Relaxed structures from a DFT study of Be on Pb's site in PbZrO3 (Pbam)

They can include metastable forms and reference structures, such as a clean host or a free molecule. Learned potentials proposed many of the starting structures, and made any amorphous part.

A periodic cell (BeO48Pb15Zr16), relaxed in r2SCAN:
80
Lattice="-5.9157 0 8.2202 5.9157 0 8.2202 0 11.8259 0" pbc="T T T"
O 0.234 2.795 1.429
O -0.162 8.964 1.816
O -0.031 5.841 2.134
Zr -1.413 7.356 2.064
O -0.009 11.794 2.465
O -1.238 1.873 4.096
O 1.541 4.059 4.057
Pb 1.813 7.374 4.066
O -1.631 7.713 4.105
O 1.358 9.982 4.117
Pb -1.135 10.339 4.143
Pb 1.196 1.407 4.199
Pb -1.806 4.421 4.163
O -2.994 5.929 5.791
O 2.917 5.918 5.805
O 0.019 11.818 5.784
O -2.882 11.791 5.93
O 2.954 0.025 6.006
O -0.058 5.844 6.029
Zr 4.403 1.437 6.12
Zr 1.431 4.427 6.123
Zr -1.537 1.474 6.175
Zr -4.469 4.416 6.216
Zr -1.428 7.364 6.163
Zr 1.557 10.331 6.165
Zr -4.356 10.416 6.17
O 3.172 3.082 6.321
O -2.688 3.153 6.305
O 0.241 2.76 6.378
O -3.133 8.738 6.368
O 2.8 8.736 6.429
O -0.17 8.988 6.396
O -1.176 1.16 8.218
O 4.761 1.199 8.216
Pb 1.243 1.533 8.214
Be -5.857 2.231 8.216
Pb -1.694 4.416 8.215
Pb 4.091 4.488 8.218
O 1.732 4.705 8.218
O -4.023 4.837 8.216
O 4.124 7.029 8.218
O -1.765 7.052 8.218
Pb 1.762 7.438 8.221
Pb -4.173 7.507 8.219
Pb -1.188 10.282 8.221
Pb 4.794 10.256 8.22
O -4.673 10.578 8.216
O 1.184 10.684 8.215
O 2.81 8.745 10
O -0.161 8.979 10.033
O 0.249 2.751 10.063
O 3.177 3.087 10.119
O -2.68 3.161 10.13
O -3.124 8.746 10.061
Zr -4.471 4.418 10.217
Zr 4.404 1.436 10.312
Zr -1.539 1.473 10.259
Zr 1.43 4.431 10.311
Zr -1.428 7.367 10.275
Zr 1.556 10.33 10.27
Zr -4.356 10.412 10.264
O 2.946 0.033 10.425
O -0.071 5.832 10.402
O -2.892 11.8 10.508
O -3.002 5.936 10.643
O 2.91 5.925 10.63
O 0.013 11.813 10.648
Pb 1.195 1.416 12.22
O -1.239 1.875 12.338
Pb -1.8 4.426 12.263
O -1.629 7.712 12.331
O 1.359 9.981 12.316
Pb -1.131 10.342 12.303
O 1.537 4.059 12.377
Pb 1.809 7.375 12.386
O -0.007 11.795 13.97
O -0.022 5.848 14.302
Zr -1.411 7.355 14.373
O -0.167 8.969 14.617
O 0.231 2.795 15.008

A periodic cell (BeO48Pb15Zr16, charge +2), relaxed in r2SCAN:
80
Lattice="-5.9157 0 8.2202 5.9157 0 8.2202 0 11.8259 0" pbc="T T T"
O 0.496 2.525 1.809
O -0.031 8.825 1.804
Zr -1.411 1.448 2.025
Zr 1.388 4.497 2.075
Zr -1.465 7.408 2.09
O -0.238 11.624 2.326
O -0.404 5.473 2.505
Pb -2 4.41 3.796
O -1.405 2.299 4.112
O 1.685 4.12 4.08
O -1.585 7.773 4.097
O 1.397 10.051 4.076
Pb 1.865 7.448 4.188
Pb -1.213 10.367 4.174
Pb 1.386 1.562 4.495
O -2.686 5.633 5.512
O -0.04 0.015 5.709
O -2.905 0.005 5.835
O 3.039 5.883 5.828
O 2.867 0.101 6.022
O 0.113 5.991 6.043
Zr 1.427 4.481 6.142
Zr -1.369 7.386 6.121
Zr 1.54 10.36 6.142
Zr -1.545 1.514 6.208
O 3.158 3.096 6.187
O -3.201 8.627 6.248
Zr -4.327 10.412 6.168
O 0.267 2.776 6.323
O 2.804 8.743 6.368
O -0.14 8.991 6.399
O -2.854 3.029 6.508
O -1.82 7.043 8.146
O -1.116 1.171 8.171
O 4.36 1.448 8.249
Pb 1.348 1.462 8.193
Pb 4.187 4.281 8.156
Pb -1.83 4.415 8.221
O 1.806 4.627 8.206
O -4.231 4.83 8.208
O 4.261 7.025 8.235
Pb 1.743 7.514 8.222
Pb 4.795 10.215 8.229
O -4.656 10.426 8.184
O 1.241 10.733 8.2
Pb -4.181 7.6 8.269
Pb -1.148 10.287 8.319
Be -4.033 1.862 9.825
O -2.908 2.972 9.919
O -0.011 8.821 9.882
O 2.909 8.827 9.981
O -2.973 8.941 10.027
O -3.377 0.456 10.125
O 0.209 2.735 10.112
O 3.331 3.302 10.153
Zr 1.322 4.466 10.205
Zr -1.446 7.389 10.239
Zr -1.414 1.408 10.259
O -0.131 5.811 10.309
Zr -4.401 10.427 10.261
Zr 1.564 10.391 10.286
O 2.83 0.176 10.498
O -3.148 6.021 10.489
O -0.227 11.583 10.457
O 2.824 5.962 10.696
O -1.432 1.679 12.277
O 1.699 3.972 12.269
O -1.601 7.702 12.3
O 1.269 10.023 12.303
Pb 1.249 1.541 12.392
Pb -1.76 4.267 12.511
Pb 1.714 7.427 12.466
Pb -1.151 10.248 12.49
O 0.198 6.005 14.144
O -0.031 11.764 14.126
O 0.072 2.92 14.303
Zr -1.433 1.428 14.436
Zr 1.444 4.351 14.426
Zr -1.356 7.314 14.409
O -0.206 9.015 14.513

A periodic cell (BeO48Pb15Zr16, charge -2), relaxed in r2SCAN:
80
Lattice="-5.9157 0 8.2202 5.9157 0 8.2202 0 11.8259 0" pbc="T T T"
O 0.208 2.809 1.452
Zr 1.422 4.413 1.994
O -0.067 5.85 2.066
O -0.191 9.07 2.238
O 0.047 0.022 2.463
O 1.437 4.056 4.033
Pb 1.813 7.439 3.969
O -1.218 1.859 4.111
O -1.71 7.678 4.082
Pb -1.215 10.2 4.102
Pb 1.181 1.364 4.203
Pb -1.784 4.427 4.18
O 1.597 10.068 4.159
O 0.059 0.02 5.801
O -3.011 5.916 5.806
O 2.878 5.905 5.818
O -0.134 5.776 5.969
Zr 4.385 1.437 6.141
Zr 1.406 4.399 6.085
O -2.878 11.769 6.067
O 2.985 11.819 6.098
Zr -1.534 1.453 6.168
O 3.113 3.056 6.197
Zr -1.409 7.364 6.176
Zr 4.463 7.368 6.249
O -0.215 9.037 6.212
Zr 1.536 10.324 6.192
Zr -4.391 10.402 6.151
O -2.695 3.144 6.292
O -3.168 8.676 6.295
O 0.198 2.76 6.404
O 2.847 8.768 6.56
O -1.17 1.108 8.222
O 4.692 1.289 8.225
Pb 1.253 1.579 8.226
Be 5.851 2.356 8.225
Pb -1.691 4.409 8.223
O 1.636 4.567 8.223
Pb 3.992 4.718 8.233
O -4.017 4.793 8.224
O -1.673 7.085 8.224
Pb 1.834 7.243 8.221
Pb -4.241 7.533 8.226
O 5.102 7.848 8.225
Pb 4.723 10.118 8.214
O -4.677 10.303 8.222
Pb -1.234 10.369 8.244
O 1.083 10.7 8.223
O 2.846 8.767 9.89
O 0.194 2.763 10.039
O -3.165 8.679 10.148
O -2.697 3.146 10.153
O 3.11 3.051 10.245
Zr 4.464 7.373 10.201
O -0.221 9.041 10.221
Zr 4.384 1.438 10.311
Zr -1.535 1.455 10.279
Zr -1.411 7.361 10.275
Zr 1.539 10.325 10.255
Zr -4.393 10.402 10.296
Zr 1.405 4.399 10.367
O -2.869 11.761 10.36
O 2.985 11.816 10.358
O -0.129 5.78 10.472
O 0.061 0.024 10.636
O -3.013 5.92 10.639
O 2.885 5.896 10.628
Pb 1.181 1.365 12.247
O -1.223 1.857 12.337
Pb -1.793 4.418 12.275
O 1.58 10.061 12.287
O 1.427 4.053 12.415
O -1.706 7.682 12.368
Pb -1.214 10.196 12.35
Pb 1.816 7.435 12.48
O 0.048 0.023 13.986
O -0.2 9.078 14.219
O -0.066 5.849 14.38
Zr 1.422 4.411 14.454
O 0.21 2.807 14.997

A periodic cell (BeO48Pb15Zr16, charge -1, atomic moments summing to 0.6 μB), relaxed in r2SCAN:
80
Lattice="-5.9157 0 8.2202 5.9157 0 8.2202 0 11.8259 0" pbc="T T T"
O 0.212 2.835 1.436
Zr 1.438 4.426 2
Zr -1.439 7.348 2.063
O 0.021 5.905 2.188
O -0.208 9.06 2.158
O 0.041 0.028 2.473
Pb 1.782 7.463 3.921
O -1.268 1.868 4.093
O 1.557 4.055 4.055
O -1.685 7.697 4.113
O 1.498 10.048 4.149
Pb -1.176 10.24 4.114
Pb 1.18 1.379 4.22
Pb -1.801 4.411 4.204
O 0.038 0.021 5.797
O -2.971 5.91 5.812
O 2.942 5.888 5.898
O -0.081 5.826 6.013
O 2.968 0.008 6.074
Zr 1.408 4.417 6.098
O -2.887 11.775 6.051
Zr 4.396 1.421 6.151
Zr -1.54 1.459 6.17
Zr -4.479 4.426 6.227
Zr -1.414 7.374 6.185
Zr 1.539 10.327 6.186
Zr -4.397 10.416 6.169
O -2.689 3.155 6.313
O -3.197 8.671 6.289
O -0.224 9.051 6.269
O 0.214 2.76 6.35
O 3.154 3.073 6.368
O 2.817 8.753 6.531
O -1.174 1.145 8.223
O 4.766 1.236 8.223
Pb 1.247 1.586 8.225
Be -5.901 2.298 8.223
Pb -1.695 4.417 8.222
Pb 3.951 4.524 8.23
O 1.601 4.558 8.223
O -4.031 4.828 8.223
O -1.745 7.098 8.225
Pb 1.746 7.321 8.222
Pb -4.258 7.527 8.227
O 4.842 7.601 8.225
Pb 4.683 10.007 8.224
O -4.692 10.313 8.223
Pb -1.216 10.36 8.231
O 1.103 10.703 8.224
O 2.817 8.753 9.916
O 0.214 2.762 10.095
O 3.152 3.07 10.073
O -2.688 3.157 10.133
O -3.194 8.674 10.156
O -0.225 9.052 10.172
Zr 4.396 1.42 10.297
Zr -1.54 1.459 10.277
Zr 1.407 4.418 10.35
Zr -1.416 7.373 10.267
Zr 1.539 10.326 10.262
Zr -4.396 10.416 10.28
O 2.969 0.005 10.375
O -0.079 5.827 10.432
O -2.884 11.774 10.391
O 2.949 5.882 10.54
O 0.04 0.024 10.646
O -2.974 5.913 10.636
Pb 1.18 1.379 12.228
Pb -1.805 4.408 12.247
O -1.682 7.7 12.338
O 1.49 10.044 12.298
Pb -1.173 10.236 12.339
O -1.269 1.869 12.354
O 1.555 4.057 12.391
Pb 1.783 7.463 12.533
O 0.041 0.027 13.973
O 0.02 5.906 14.259
O -0.212 9.062 14.293
Zr -1.441 7.345 14.389
O 0.215 2.833 15.01

A periodic cell (BeO48Pb15Zr16), relaxed in r2SCAN:
80
Lattice="-5.9157 0 8.2202 5.9157 0 8.2202 0 11.8259 0" pbc="T T T"
O 0.062 2.957 1.609
O -0.268 9.1 1.937
Zr -1.407 7.373 2.02
Zr 1.418 4.401 2.07
O 0.076 5.979 2.17
O 0.187 0.193 2.678
Be 0.019 0.769 4.108
O -1.242 1.769 4.108
O 1.639 4.121 4.106
Pb -1.822 4.521 4.106
Pb 1.784 7.371 4.104
O -1.618 7.72 4.107
O 1.343 9.902 4.107
Pb -1.23 10.06 4.11
O 0.187 0.193 5.537
O -2.885 5.87 5.787
O 3.032 5.864 5.818
O 0.076 5.979 6.043
Zr 4.373 1.451 6.142
Zr 1.419 4.402 6.142
Zr 1.544 10.392 6.115
O 3.13 11.671 6.108
O -2.84 11.77 6.121
Zr -1.502 1.506 6.211
Zr -1.406 7.373 6.196
Zr -4.354 10.387 6.193
O -3.186 8.689 6.344
O -0.268 9.099 6.277
O -2.821 3.029 6.421
O 2.717 8.704 6.368
O 3.092 3.023 6.469
O 0.061 2.957 6.605
O -1.132 1.048 8.219
O 4.784 1.044 8.218
Pb -4.687 1.584 8.171
Pb -1.733 4.387 8.241
Pb 4.181 4.384 8.191
O -4.129 4.824 8.208
O 1.788 4.824 8.224
O -1.767 7.128 8.225
O 4.148 7.128 8.21
Pb -4.178 7.427 8.248
Pb 1.734 7.432 8.188
Pb 4.646 10.334 8.155
O 1.144 10.646 8.176
Pb 1.232 1.586 8.262
Pb -1.268 10.335 8.279
O -4.773 10.646 8.257
O 0.131 2.892 9.986
O -2.82 3.027 9.966
O 3.094 3.027 10.013
O -3.199 8.705 10.07
O 2.733 8.692 10.087
O -0.224 9.078 10.132
Zr 4.415 1.505 10.224
Zr 1.561 10.386 10.241
Zr -1.545 1.45 10.295
Zr 1.419 4.479 10.269
Zr -1.427 7.401 10.285
Zr -4.372 10.392 10.319
O -2.786 11.672 10.323
O 3.074 11.77 10.316
O 0.057 5.989 10.417
O 0.12 0.094 10.623
O -2.889 5.868 10.618
O 3.03 5.872 10.648
Pb 1.181 1.445 12.326
O -1.295 1.809 12.328
O 1.64 4.097 12.327
Pb -1.844 4.472 12.323
Pb 1.808 7.457 12.33
O -1.644 7.761 12.327
O 1.412 10.055 12.327
Pb -1.107 10.322 12.328
O 0.12 0.093 14.03
O 0.062 5.995 14.239
Zr 1.419 4.478 14.383
Zr -1.428 7.4 14.367
O -0.226 9.08 14.52
O 0.13 2.893 14.671

A periodic cell (BeO48Pb15Zr16, charge +2), relaxed in r2SCAN:
80
Lattice="-5.9157 0 8.2202 5.9157 0 8.2202 0 11.8259 0" pbc="T T T"
O -0.263 9.07 1.874
Zr -1.399 7.335 1.993
O -0.025 5.819 2.135
O 0.148 0.291 2.604
O 0.75 3.115 3.334
Pb -1.699 4.364 3.945
Be 0.038 0.903 4.047
O -1.384 1.708 4.084
O 1.599 4.083 4.089
Pb 1.765 7.441 4.146
O -1.595 7.716 4.081
O 1.318 9.943 4.085
Pb -1.221 10.03 4.132
O 0.211 0.269 5.478
O 2.979 5.851 5.699
O -2.946 5.944 5.817
Zr 4.351 1.478 6.138
O 0.103 5.994 6.106
Zr -4.392 10.341 6.112
Zr 1.531 10.432 6.097
Zr -1.508 1.481 6.168
Zr 1.43 4.42 6.25
Zr -1.409 7.347 6.174
O -0.291 9.132 6.224
O 3.111 11.71 6.178
O -2.9 11.8 6.201
O 2.708 8.716 6.346
O -2.818 3.029 6.422
O 3.141 3.113 6.391
O -3.136 8.754 6.376
O 0.044 2.979 6.569
Pb -4.628 1.352 7.874
Pb -1.656 4.323 8.119
Pb 4.666 10.245 8.12
O 1.083 10.653 8.144
O -1.128 1.05 8.194
Pb 4.228 4.365 8.175
O -4.221 4.787 8.178
O 1.859 4.789 8.235
O 4.128 7.063 8.166
O -1.755 7.15 8.224
Pb -4.162 7.518 8.173
Pb 1.745 7.455 8.177
Pb -1.352 10.315 8.19
O -4.772 10.685 8.246
O 4.809 1.384 8.276
Pb 1.168 1.484 8.257
O -2.782 3.062 9.875
O 0.183 2.853 9.999
O -3.208 8.735 10.041
O 2.743 8.71 10.029
O 3.317 3.151 10.133
O -0.274 9.084 10.147
Zr 4.269 1.335 10.232
Zr -4.301 4.535 10.195
Zr 1.471 10.312 10.211
O 2.924 11.785 10.233
Zr -1.573 1.464 10.263
Zr 1.43 4.47 10.282
Zr -1.438 7.385 10.268
Zr -4.399 10.402 10.294
O 0.035 5.956 10.445
O -2.799 11.669 10.354
O 0.063 0.069 10.589
O 2.973 5.931 10.648
O -2.917 5.897 10.661
Pb -1.226 10.344 12.134
Pb 1.121 1.475 12.298
O -1.319 1.762 12.313
O 1.642 4.101 12.293
Pb 1.813 7.329 12.285
O -1.689 7.817 12.309
O 1.36 10.11 12.309
Pb -1.592 4.465 12.482
O -0.038 5.904 14.094
O 0.145 0.166 14.215
Zr 1.451 4.458 14.344
Zr -1.439 7.39 14.325
O 0.133 2.908 14.489
O -0.186 9.011 14.613

A periodic cell (BeO48Pb15Zr16, charge +4), relaxed in r2SCAN:
80
Lattice="-5.9157 0 8.2202 5.9157 0 8.2202 0 11.8259 0" pbc="T T T"
O -0.379 3.409 1.575
O -0.202 9.023 1.71
Zr -1.424 1.47 2.039
Zr 1.444 4.4 2.091
Zr -1.412 7.432 2.076
Zr 1.444 10.401 2.06
O -0.1 11.781 2.365
O 0.383 6.316 2.575
Pb 1.927 7.389 3.764
O -1.741 1.82 4.081
O 1.667 4.035 4.13
O -1.661 7.691 4.086
O 1.249 9.522 4.146
Pb -1.273 10.361 4.072
Be 2.931 0.679 4.159
Pb -1.748 4.501 4.206
O 2.73 0.12 5.592
O 2.606 6.288 5.554
O -3.017 5.936 5.849
O -0.233 11.561 5.92
O -3.17 0.222 6.005
Zr -1.328 1.487 6.109
Zr 1.356 4.427 6.124
O -0.137 5.786 6.087
Zr 1.534 10.318 6.126
Zr -1.407 7.379 6.181
O -3.064 8.807 6.234
Zr -4.377 10.392 6.204
O 0.135 2.849 6.473
O -2.836 3.048 6.518
O 0.001 8.815 6.542
O 3.4 3.476 6.609
O 3.008 8.927 6.631
Pb -4.1 1.539 7.963
Pb 1.627 7.48 8.117
Pb 4.625 10.332 8.09
Pb -1.136 10.389 8.124
O -1.628 1.119 8.219
O 4.207 1.142 8.19
Pb -1.752 4.385 8.174
O -4.26 4.886 8.234
O 1.72 4.852 8.23
O 4.315 6.628 8.181
O -1.784 7.153 8.235
Pb -4.204 7.46 8.232
O 1.337 10.699 8.172
O -4.378 10.605 8.288
Pb 1.631 1.458 8.393
Pb 3.92 4.445 8.544
O 2.86 2.92 9.858
O -2.979 3.027 9.92
O 2.85 8.73 9.979
O -0.034 2.939 10.129
O -0.132 9.024 10.054
Zr -1.463 1.484 10.243
Zr -1.332 7.391 10.228
O -3.245 8.624 10.222
Zr 1.561 10.357 10.241
O 2.864 0.124 10.417
Zr 1.335 4.443 10.351
O -0.075 11.809 10.436
O 3.265 5.615 10.454
O 0.114 6.027 10.464
O -2.871 5.87 10.682
O -3.094 0.026 10.957
Pb -1.075 10.271 12.249
O 1.732 4.065 12.33
O -1.634 7.812 12.309
O 1.353 10.096 12.321
Pb 1.723 1.49 12.356
O -1.832 1.757 12.376
Pb -1.802 4.386 12.376
Pb 1.777 7.524 12.519
O -0.122 5.836 14.057
Zr -1.429 7.388 14.347
O -0.173 11.695 14.294
Zr 1.376 4.505 14.407
Zr -1.356 1.53 14.451
O 0.255 2.741 14.492
O -0.06 8.865 14.623

A periodic cell (BeO48Pb15Zr16, charge -2), relaxed in r2SCAN:
80
Lattice="-5.9157 0 8.2202 5.9157 0 8.2202 0 11.8259 0" pbc="T T T"
O 0.106 2.875 1.615
O -0.031 8.905 1.669
Zr 1.408 4.351 2.02
O -0.036 5.797 1.957
Zr -1.366 7.343 1.991
Zr 1.496 10.39 2.115
O 0.145 0.142 2.611
O -0.916 7.509 4.046
Be -0.112 0.56 4.079
O -1.279 1.661 4.086
O 1.612 4.202 4.091
Pb -1.83 4.518 4.058
O 1.473 9.859 4.079
Pb 1.539 7.403 4.214
Pb -1.737 9.864 4.165
O 0.211 0.178 5.543
O -2.835 5.875 5.784
O 3.126 5.771 5.886
O 3.173 11.595 6.042
Zr 4.347 1.433 6.118
Zr 1.429 4.392 6.132
Zr -1.529 7.461 6.149
Zr 1.489 10.386 6.079
O -2.818 11.718 6.131
Zr -1.509 1.534 6.183
O 0.245 6.146 6.187
Zr -4.378 10.395 6.231
O -2.884 2.966 6.253
O 2.615 8.594 6.287
O 3.023 2.971 6.444
O -0.283 9.128 6.359
O 0.026 3 6.519
O -3.155 8.853 6.926
Pb 1.553 7.315 8.006
Pb -4.725 1.531 8.068
Pb 4.242 4.412 8.087
O -1.155 1.139 8.199
O 4.725 1.061 8.199
O -4.062 4.661 8.182
O 1.806 4.827 8.226
O -1.643 7.049 8.217
O 4.088 7.177 8.199
Pb 4.643 10.308 8.184
O 1.273 10.665 8.157
Pb 1.209 1.548 8.27
Pb -1.677 4.533 8.309
Pb -1.418 10.258 8.257
O -4.843 10.804 8.255
Pb -4.21 7.431 8.42
O 0.216 2.846 10.019
O -3.05 8.811 9.981
O -2.729 3.101 10.109
O 3.171 3.123 10.077
O -0.145 9.028 10.064
Zr 4.407 1.511 10.213
Zr 1.507 10.404 10.187
O 2.93 0.081 10.297
Zr -1.555 1.432 10.264
Zr 1.437 4.478 10.27
O -0.094 5.803 10.293
Zr -1.42 7.393 10.294
O -2.856 11.73 10.29
O 2.931 8.852 10.399
O 0.086 0.092 10.541
O -2.928 5.897 10.495
O 2.983 5.979 10.737
Pb -1.849 4.448 12.2
Pb 1.184 1.43 12.266
O -1.286 1.778 12.315
O 1.626 4.118 12.318
Pb 1.787 7.607 12.292
O -1.538 7.754 12.327
O 1.282 10.194 12.346
Pb -1.175 10.234 12.362
O 0.174 0.199 14.129
Zr 1.426 4.468 14.372
O 0.094 6.019 14.37
Zr -1.446 7.357 14.364
O -0.27 9.13 14.538
O 0.034 2.98 14.665

A periodic cell (BeO48Pb15Zr16, charge -1, atomic moments summing to 0.6 μB), relaxed in r2SCAN:
80
Lattice="-5.9157 0 8.2202 5.9157 0 8.2202 0 11.8259 0" pbc="T T T"
O 0.09 2.905 1.608
O -0.248 9.081 1.845
Zr 1.421 4.374 2.039
O 0.05 5.898 1.988
Zr -1.398 7.325 1.983
O 0.136 0.151 2.676
Pb -1.356 9.935 3.97
Be -0.043 0.705 4.108
O -1.254 1.746 4.104
O 1.617 4.182 4.101
Pb -1.828 4.496 4.081
O -1 7.553 4.071
O 1.292 9.846 4.088
Pb 1.595 7.411 4.168
O 0.18 0.181 5.541
O -2.8 5.803 5.826
O 3.114 5.78 5.882
O 3.122 11.636 6.036
Zr 4.343 1.433 6.126
Zr 1.426 4.396 6.139
Zr -1.487 7.409 6.137
Zr 1.495 10.377 6.095
O -2.858 11.773 6.129
Zr -1.521 1.52 6.206
O 0.21 6.108 6.205
Zr -4.369 10.412 6.223
O -2.87 2.985 6.349
O 2.631 8.627 6.271
O -0.289 9.118 6.365
O 3.037 2.982 6.476
O 0.046 2.981 6.575
O -3.163 8.777 6.554
Pb 1.601 7.324 8.041
Pb -4.719 1.573 8.117
Pb 4.224 4.393 8.106
O 4.74 1.043 8.208
O -1.136 1.07 8.213
Pb 1.217 1.577 8.249
O -4.087 4.766 8.192
O 1.82 4.833 8.227
O -1.758 7.097 8.213
O 4.107 7.196 8.191
Pb -1.299 10.283 8.24
Pb 4.624 10.293 8.174
O 1.202 10.66 8.171
Pb -1.707 4.488 8.27
Pb -4.181 7.408 8.295
O -4.822 10.708 8.27
O 0.183 2.853 10.01
O -2.783 3.048 10.022
O 3.128 3.069 10.038
O -3.158 8.748 10.043
O -0.181 9.045 10.07
Zr 4.403 1.51 10.216
Zr 1.535 10.384 10.224
Zr -1.551 1.442 10.281
Zr 1.424 4.47 10.259
O -0.041 5.87 10.259
Zr -1.433 7.394 10.29
O 2.853 8.78 10.337
Zr -4.388 10.393 10.318
O -2.846 11.718 10.345
O 3.014 11.817 10.347
O -2.888 5.849 10.544
O 0.097 0.071 10.623
O 3.01 5.927 10.689
Pb -1.843 4.482 12.247
Pb 1.173 1.453 12.289
O -1.298 1.809 12.323
O 1.642 4.126 12.319
Pb 1.747 7.57 12.273
O -1.587 7.727 12.319
O 1.335 10.089 12.362
Pb -1.122 10.281 12.37
O 0.118 0.138 14.059
O 0.102 6.021 14.339
Zr -1.434 7.375 14.348
Zr 1.427 4.467 14.377
O -0.268 9.114 14.537
O 0.07 2.941 14.679

A periodic cell (BeO48Pb15Zr16, charge +3, atomic moments summing to 0.9 μB), relaxed in r2SCAN:
80
Lattice="-5.9157 0 8.2202 5.9157 0 8.2202 0 11.8259 0" pbc="T T T"
O -0.199 9.029 1.737
O -0.218 3.217 1.789
Zr -1.378 1.487 2.075
Zr 1.453 4.364 2.106
Zr -1.411 7.428 2.062
Zr 1.45 10.388 2.067
O -0.102 11.751 2.402
O 0.379 6.299 2.573
Pb 1.937 7.377 3.764
Be 2.939 0.674 4.123
O -1.768 1.794 4.105
O 1.688 4.043 4.13
O -1.658 7.713 4.102
O 1.245 9.502 4.144
Pb -1.267 10.322 4.071
Pb -1.76 4.508 4.187
O 2.726 0.129 5.559
O 2.606 6.304 5.564
O -3.032 5.944 5.852
O -0.248 11.573 5.924
O -3.201 0.235 6.025
Zr -1.354 1.476 6.125
Zr 1.342 4.408 6.124
O -0.148 5.801 6.05
Zr 1.522 10.332 6.115
Zr -1.396 7.39 6.184
O -3.071 8.812 6.247
Zr -4.385 10.393 6.2
O 3.272 3.349 6.448
O 0.072 2.877 6.461
O -2.871 3.05 6.535
O -0.012 8.837 6.527
O 3.003 8.97 6.574
Pb -4.123 1.542 7.983
Pb 1.694 7.463 8.123
Pb 4.631 10.313 8.097
Pb -1.139 10.371 8.135
O -1.652 1.104 8.216
O 4.235 1.163 8.208
Pb -1.758 4.379 8.166
O 1.748 4.84 8.194
O 4.225 6.872 8.193
O -1.796 7.149 8.236
Pb -4.207 7.46 8.236
O 1.325 10.693 8.164
O -4.294 4.873 8.25
O -4.413 10.61 8.29
Pb 1.694 1.478 8.427
Pb 4.035 4.422 8.423
O 2.917 2.935 9.896
O -2.925 3.049 9.928
O 2.838 8.74 10.036
O 0.019 2.933 10.073
O -0.144 9.033 10.062
Zr -1.426 1.507 10.222
Zr -1.315 7.375 10.228
O -3.25 8.611 10.224
Zr 1.558 10.364 10.232
Zr 1.41 4.46 10.314
O 2.836 0.137 10.405
O 0.144 6.026 10.423
O -0.086 11.8 10.422
O 3.237 5.68 10.488
O -2.856 5.886 10.706
O -3.095 0.027 10.927
Pb -1.072 10.259 12.239
Pb 1.719 1.499 12.334
O -1.802 1.722 12.339
O 1.709 4.082 12.334
O -1.63 7.817 12.301
O 1.347 10.109 12.319
Pb -1.812 4.35 12.407
Pb 1.818 7.536 12.486
O -0.175 5.815 14.132
O -0.202 11.676 14.297
Zr -1.391 1.521 14.448
Zr 1.364 4.496 14.412
Zr -1.434 7.417 14.359
O 0.191 2.764 14.516
O -0.053 8.88 14.619

A periodic cell (BeO48Pb15Zr16, charge +2), relaxed in r2SCAN:
80
Lattice="-5.9157 0 8.2202 5.9157 0 8.2202 0 11.8259 0" pbc="T T T"
O -0.189 9.078 1.619
O -0.007 2.923 1.728
Zr 1.393 4.336 2.011
Zr -1.452 1.424 2.082
Zr -1.401 7.287 2.106
O 0.127 6.009 2.194
O 0.021 0.012 2.593
Pb 1.757 7.315 3.947
O -1.505 1.837 4.085
O 1.681 4.201 4.103
O -1.58 7.752 4.089
O 1.376 9.953 4.125
Pb 1.272 1.417 4.241
Pb -1.218 10.393 4.166
Pb -1.773 4.321 4.321
O -0.01 0.036 5.756
O -2.953 5.931 5.826
O 2.812 0.166 5.931
O -2.826 11.699 5.934
O 2.844 6.138 6.04
Zr 4.377 1.507 6.081
Zr 1.437 4.425 6.149
O -0.055 5.855 6.051
Zr -4.314 10.339 6.119
Zr 1.506 10.409 6.149
Zr -1.572 1.452 6.177
Zr -1.401 7.378 6.152
O 0.155 2.828 6.286
O -2.758 3.153 6.313
O -3.141 8.722 6.409
O -0.14 9.015 6.401
O 3.064 3.037 6.587
O 3.038 9.1 6.69
Pb 1.802 7.219 8.129
O -1.242 1.192 8.217
Pb 1.29 1.559 8.199
Pb 4.279 4.279 8.23
Pb -1.72 4.45 8.18
O -4.105 4.794 8.225
O 1.617 4.791 8.228
O -1.698 7.087 8.232
O 4.238 7.209 8.234
Pb -1.229 10.288 8.196
O 1.129 10.787 8.227
O -4.671 10.961 8.22
O 4.685 0.364 8.283
Pb -4.175 7.38 8.253
Pb 4.43 9.786 8.258
O 3.021 9.088 9.812
O 3.093 3.003 9.877
O -3.174 8.757 10.081
O -0.223 9.085 10.139
Zr -1.56 1.455 10.234
O 0.189 2.799 10.181
O -2.71 3.187 10.166
Zr 1.459 4.414 10.263
Zr -1.408 7.371 10.27
Zr -4.392 10.435 10.27
Zr 1.493 10.422 10.267
O 2.804 0.156 10.535
O -0.042 5.862 10.481
O 2.888 6.044 10.506
O -2.941 5.958 10.609
O -2.886 11.766 10.551
O -0.029 0.046 10.658
Pb 1.323 1.456 12.117
Pb -1.738 4.386 12.064
Pb -1.27 10.308 12.152
O 1.673 4.14 12.347
O -1.422 1.821 12.361
O -1.62 7.793 12.37
O 1.28 10.052 12.351
Pb 1.753 7.181 12.461
O 0.119 6.018 14.211
O 0.144 0.184 14.345
Zr 1.373 4.327 14.448
Zr -1.385 7.321 14.356
O -0.083 3.001 14.791
O -0.181 9.085 14.862
Be 0.206 0.13 15.905
